Computed properties of Sr3In2Ge4 (C2/m)

Sr3In2Ge4 was built from Ba3In2Ge4 (C2/m) by replacing Ba by Sr.

VASP relaxed the cell in r2SCAN, with PBE PAW potentials (Ge_d, Sr_sv, In_d), a 520 eV cutoff, Gaussian smearing of 0.1 eV. A copy was also relaxed with PBEsol (Quantum ESPRESSO) and the machine-learned potential PET-OMAD-S.

Computing times, on virtual CPUs of a shared Intel Xeon server
Method | k-points | One run
r2SCAN (VASP) | 7×7×3 | not given
PBEsol (Quantum ESPRESSO) | 7×7×3 | 4.3 min on 8 CPUs
PET-OMAD-S | n/a | under 1 s on 1 CPU
One run is the wall time to compute the 9-atom cell from scratch, at fixed geometry with those k-points, plus any analysis of its bands, orbitals and charges, which differs between methods.

The density of states is a broadened average over interpolated bands, and can be 20% or more from the value at the Fermi level itself.

Formation energy (eV/atom): r2SCAN gives −0.553, PBEsol gives −0.495, PET-OMAD-S gives −0.497
Volume per atom (Å³): r2SCAN gives 26.79, PBEsol gives 25.85, PET-OMAD-S gives 26.02
Bulk modulus (GPa): PET-OMAD-S gives 43
Density of states at E_F (states/eV per atom): r2SCAN gives 0.08, PBEsol gives 0.15

It has no band gap in r2SCAN.

At 0 K, PET-OMAD-S finds no imaginary vibration in a supercell of 36 atoms.

{"space_group": "C2/m (No. 12)", "abc_angstrom": [12.913, 4.314, 9.302], "angles": [90, 111.48, 90], "sites": [["Ge", "4i", 0.0936, 0, 0.3917], ["Ge", "4i", 0.7086, 0, 0.0424], ["In", "4i", 0.3004, 0, 0.6605], ["Sr", "2a", 0, 0, 0], ["Sr", "4i", 0.3931, 0, 0.3124]]}